Relaxed structures: SrRu2Ge2

In SrRu2Ge2, every Ru atom was replaced by Co, Rh or Ir. Each began in the structure of SrRu2Ge2, and the atoms and the lattice relaxed within its symmetry.

SrRu2Ge2 (I4/mmm), relaxed in optPBE-vdW (VASP):
{"group": "I4/mmm", "cell": {"a": 4.361, "c": 10.375}, "sites": [["Ge", "4e", 0, 0, 0.3595], ["Ru", "4d", 0, 0.5, 0.25], ["Sr", "2a", 0, 0, 0]]}

SrRu2Ge2 (I4/mmm), relaxed in BLYP (VASP):
{"group": "I4/mmm", "cell": {"a": 4.437, "c": 10.651}, "sites": [["Ge", "4e", 0, 0, 0.3539], ["Ru", "4d", 0, 0.5, 0.25], ["Sr", "2a", 0, 0, 0]]}

SrRu2Ge2 (I4/mmm), relaxed in LAK (VASP):
{"group": "I4/mmm", "cell": {"a": 4.393, "c": 10.393}, "sites": [["Ge", "4e", 0, 0, 0.3565], ["Ru", "4d", 0, 0.5, 0.25], ["Sr", "2a", 0, 0, 0]]}

SrRu2Ge2 (I4/mmm), relaxed in rev-vdW-DF2 (CP2K):
{"group": "I4/mmm", "cell": {"a": 4.34, "c": 10.374}, "sites": [["Ge", "4e", 0, 0, 0.3611], ["Ru", "4d", 0, 0.5, 0.25], ["Sr", "2a", 0, 0, 0]]}

SrCo2Ge2 (I4/mmm), relaxed in r2SCAN (our DFT code):
{"group": "I4/mmm", "cell": {"a": 3.987, "c": 10.984}, "sites": [["Co", "4d", 0, 0.5, 0.25], ["Ge", "4e", 0, 0, 0.3569], ["Sr", "2a", 0, 0, 0]]}

SrCo2Ge2 (I4/mmm), relaxed in optPBE-vdW (VASP):
{"group": "I4/mmm", "cell": {"a": 4.039, "c": 10.994}, "sites": [["Co", "4d", 0, 0.5, 0.25], ["Ge", "4e", 0, 0, 0.359], ["Sr", "2a", 0, 0, 0]]}

SrCo2Ge2 (I4/mmm), relaxed in BLYP (VASP):
{"group": "I4/mmm", "cell": {"a": 4.082, "c": 11.437}, "sites": [["Co", "4d", 0, 0.5, 0.25], ["Ge", "4e", 0, 0, 0.3551], ["Sr", "2a", 0, 0, 0]]}

SrCo2Ge2 (I4/mmm), relaxed in LAK (VASP):
{"group": "I4/mmm", "cell": {"a": 4.058, "c": 10.956}, "sites": [["Co", "4d", 0, 0.5, 0.25], ["Ge", "4e", 0, 0, 0.3584], ["Sr", "2a", 0, 0, 0]]}

SrCo2Ge2 (I4/mmm), relaxed in HSE06 (our DFT code):
{"group": "I4/mmm", "cell": {"a": 4.012, "c": 10.72}, "sites": [["Co", "4d", 0, 0.5, 0.25], ["Ge", "4e", 0, 0, 0.3554], ["Sr", "2a", 0, 0, 0]]}

SrRh2Ge2 (I4/mmm), relaxed in optPBE-vdW (VASP):
{"group": "I4/mmm", "cell": {"a": 4.239, "c": 10.915}, "sites": [["Ge", "4e", 0, 0, 0.3676], ["Rh", "4d", 0, 0.5, 0.25], ["Sr", "2a", 0, 0, 0]]}

SrRh2Ge2 (I4/mmm), relaxed in BLYP (VASP):
{"group": "I4/mmm", "cell": {"a": 4.301, "c": 11.274}, "sites": [["Ge", "4e", 0, 0, 0.3639], ["Rh", "4d", 0, 0.5, 0.25], ["Sr", "2a", 0, 0, 0]]}

SrRh2Ge2 (I4/mmm), relaxed in LAK (VASP):
{"group": "I4/mmm", "cell": {"a": 4.264, "c": 10.946}, "sites": [["Ge", "4e", 0, 0, 0.3664], ["Rh", "4d", 0, 0.5, 0.25], ["Sr", "2a", 0, 0, 0]]}

SrRh2Ge2 (I4/mmm), relaxed in HSE06 (our DFT code):
{"group": "I4/mmm", "cell": {"a": 4.186, "c": 10.794}, "sites": [["Ge", "4e", 0, 0, 0.3658], ["Rh", "4d", 0, 0.5, 0.25], ["Sr", "2a", 0, 0, 0]]}

SrIr2Ge2 (I4/mmm), relaxed in optPBE-vdW (VASP):
{"group": "I4/mmm", "cell": {"a": 4.25, "c": 10.863}, "sites": [["Ge", "4e", 0, 0, 0.3699], ["Ir", "4d", 0, 0.5, 0.25], ["Sr", "2a", 0, 0, 0]]}

SrIr2Ge2 (I4/mmm), relaxed in BLYP (VASP):
{"group": "I4/mmm", "cell": {"a": 4.317, "c": 11.216}, "sites": [["Ge", "4e", 0, 0, 0.366], ["Ir", "4d", 0, 0.5, 0.25], ["Sr", "2a", 0, 0, 0]]}

SrIr2Ge2 (I4/mmm), relaxed in LAK (VASP):
{"group": "I4/mmm", "cell": {"a": 4.254, "c": 10.86}, "sites": [["Ge", "4e", 0, 0, 0.3677], ["Ir", "4d", 0, 0.5, 0.25], ["Sr", "2a", 0, 0, 0]]}

SrIr2Ge2 (I4/mmm), relaxed in rev-vdW-DF2 (CP2K):
{"group": "I4/mmm", "cell": {"a": 4.226, "c": 10.81}, "sites": [["Ge", "4e", 0, 0, 0.3708], ["Ir", "4d", 0, 0.5, 0.25], ["Sr", "2a", 0, 0, 0]]}

SrCo2Ge2 (I4/mmm), held on the lattice of SrRu2Ge2, spin-polarized, relaxed in r2SCAN (our DFT code):
{"group": "I4/mmm", "cell": {"a": 4.32, "c": 10.326}, "sites": [["Co", "4d", 0, 0.5, 0.25], ["Ge", "4e", 0, 0, 0.3432], ["Sr", "2a", 0, 0, 0]]}

SrCo2Ge2 (I4/mmm), held on the lattice of SrRu2Ge2, spin-polarized, relaxed in PBEsol (our DFT code):
{"group": "I4/mmm", "cell": {"a": 4.286, "c": 10.206}, "sites": [["Co", "4d", 0, 0.5, 0.25], ["Ge", "4e", 0, 0, 0.3494], ["Sr", "2a", 0, 0, 0]]}

SrCo2Ge2 (I4/mmm), held on the lattice of SrRu2Ge2, spin-polarized, relaxed in optPBE-vdW (VASP):
{"group": "I4/mmm", "cell": {"a": 4.361, "c": 10.373}, "sites": [["Co", "4d", 0, 0.5, 0.25], ["Ge", "4e", 0, 0, 0.3484], ["Sr", "2a", 0, 0, 0]]}

SrCo2Ge2 (I4/mmm), held on the lattice of SrRu2Ge2, spin-polarized, relaxed in BLYP (VASP):
{"group": "I4/mmm", "cell": {"a": 4.437, "c": 10.652}, "sites": [["Co", "4d", 0, 0.5, 0.25], ["Ge", "4e", 0, 0, 0.3421], ["Sr", "2a", 0, 0, 0]]}

SrCo2Ge2 (I4/mmm), held on the lattice of SrRu2Ge2, spin-polarized, relaxed in HSE06 (our DFT code) (doubtful):
{"group": "I4/mmm", "cell": {"a": 4.345, "c": 10.187}, "sites": [["Co", "4d", 0, 0.5, 0.25], ["Ge", "4e", 0, 0, 0.3751], ["Sr", "2a", 0, 0, 0]]}
